Monoclinic CaMg2Cu2 from first principles

The starting structure is a calculated one from the Alexandria database (agm003273466).

Structure relaxed by r2SCAN in our DFT code. Relaxed separately: PBEsol (our DFT code), the machine-learned potential SevenNet-l3i5 and r2SCAN+D3(BJ) (our DFT code).

Computing times, on virtual CPUs of a shared AMD EPYC server
Method | k-points | One run
r2SCAN (our DFT code) | 10×10×7 | 76 s on 1 CPU
r2SCAN (VASP) | 10×10×7 | not given
PBEsol (our DFT code) | 10×10×7 | 57 s on 1 CPU
MS-B86bl (VASP) | 10×10×7 | not given
r2SCAN+D3(BJ) (our DFT code) | 10×10×7 | 51 s on 1 CPU
HSE06 (our DFT code) | 10×10×7 | 70 s on 8 CPUs
HSE12s (our DFT code) | 10×10×7 | 66 s on 8 CPUs
SevenNet-l3i5 | n/a | under 1 s on 1 CPU
One run is the wall time to compute the 5-atom cell from scratch, at fixed geometry with those k-points, plus any analysis of its bands, orbitals and charges, which differs between methods.

The density of states is a broadened average over interpolated bands, and can be 20% or more from the value at the Fermi level itself.

Property | r2SCAN | PBEsol | SevenNet-l3i5 | r2SCAN+D3(BJ)
Formation energy (eV/atom) | −0.078 | −0.075 | −0.102 | −0.049
Volume per atom (Å³) | 21.28 | 20.84 | 21.67 | 20.71
Bulk modulus (GPa) | n/a | 47 | 42 | n/a
Density of states at E_F (states/eV per atom) | 0.42 | 0.45 | n/a | 0.41
Shear modulus (GPa) | n/a | 22 | 17 | n/a
Debye temperature from elasticity (K) | n/a | 306 | 270 | n/a
Highest phonon at Γ (cm⁻¹) | n/a | 253 | 236 | n/a

It has no band gap in r2SCAN. It has none in HSE06 or HSE12s either.

At 0 K, PBEsol finds no imaginary vibration at the zone centre.

Monoclinic, C2/m (No. 12), with a = 10.401 Å, b = 4.061 Å, c = 5.211 Å, β = 104.8°
Mg 4i (0.3439, 0, 0.423)
Ca 2a (0, 0, 0)
Cu 4i (0.7276, 0, 0.109)